Computed properties of ZnS2C2Te6F6 (R-3)

ZnS2C2Te6F6 was derived from ZnS2C2O6F6 (R-3) by replacing O by Te.

We optimised the atoms and lattice with plane-wave r2SCAN+D3(BJ) in VASP, keeping the symmetry. We then ran the hybrid HSE06+D3(BJ) (VASP) on the result.

Computing times, on virtual CPUs of a shared AMD EPYC server
Method | k-points | One run
r2SCAN+D3(BJ) (VASP) | 6×6×6 | not given
r2SCAN+D3(BJ) (GPAW) | 6×6×6 | 87 min on 8 CPUs
TASK (VASP) | 6×6×6 | not given
HSE06+D3(BJ) (VASP) | 3×3×3 | not given
One run is the wall time to compute the 17-atom cell from scratch, at fixed geometry with those k-points, plus any analysis of its bands, orbitals and charges, which differs between methods.

An atom moved by 1.2 Å as the cell relaxed, so its bonds may not be those that it was built with. The cell's proportions changed by 37% as it relaxed. A machine-learned potential finds that this structure, once disturbed, distorts and gains at least 63 meV per atom. Spin-orbit coupling is left out of the properties listed below, though the crystal holds Te. The formation energy's elemental references include diamond-cubic C and the S8 molecule.

The crystal is trigonal (R-3). Its primitive cell in POSCAR format:
ZnS2C2Te6F6
1.0
3.2953 5.7077 0
-3.2953 5.7077 0
0 -3.8051 10.1859
C Te F S Zn
2 6 6 2 1
Direct
0.7986 0.7986 0.3957
0.2014 0.2014 0.6043
0.8213 0.3293 0.8175
0.1787 0.6707 0.1825
0.3293 0.6669 0.8175
0.6707 0.3331 0.1825
0.6669 0.8213 0.8175
0.3331 0.1787 0.1825
0.0222 0.6477 0.4439
0.9778 0.3523 0.5561
0.6477 0.774 0.4439
0.3523 0.226 0.5561
0.774 0.0222 0.4439
0.226 0.9778 0.5561
0.739 0.739 0.217
0.261 0.261 0.783
0 0 0

Property | Method and value
Band gap (eV) | r2SCAN+D3(BJ) gives 0.02, HSE06+D3(BJ) gives 0.28
Formation energy (eV/atom) | r2SCAN+D3(BJ) gives −0.682
Volume per atom (Å³) | r2SCAN+D3(BJ) gives 22.54